Relaxed structures: Hg3SeTe2

In Hg3SeTe2, every Hg atom was replaced by Mg, Zn or Cd. Each began in the structure of Hg3SeTe2, and the atoms and the lattice relaxed within its symmetry.

Hg3SeTe2 (I-4m2), relaxed in LDA (SIESTA):
{"group": "I-4m2", "cell": {"a": 4.456, "c": 18.598}, "sites": [["Hg", "2a", 0, 0, 0], ["Hg", "4e", 0, 0, 0.3261], ["Se", "2c", 0, 0.5, 0.25], ["Te", "4f", 0, 0.5, 0.5872]]}

Cd3SeTe2 (I-4m2), held on the lattice of Hg3SeTe2, relaxed in PBEsol (VASP):
{"group": "I-4m2", "cell": {"a": 4.537, "c": 19.062}, "sites": [["Cd", "2a", 0, 0, 0], ["Cd", "4e", 0, 0, 0.3255], ["Se", "2c", 0, 0.5, 0.25], ["Te", "4f", 0, 0.5, 0.5873]]}

Cd3SeTe2 (I-4m2), held on the lattice of Hg3SeTe2, relaxed in LDA (SIESTA):
{"group": "I-4m2", "cell": {"a": 4.456, "c": 18.598}, "sites": [["Cd", "2a", 0, 0, 0], ["Cd", "4e", 0, 0, 0.3248], ["Se", "2c", 0, 0.5, 0.25], ["Te", "4f", 0, 0.5, 0.5877]]}
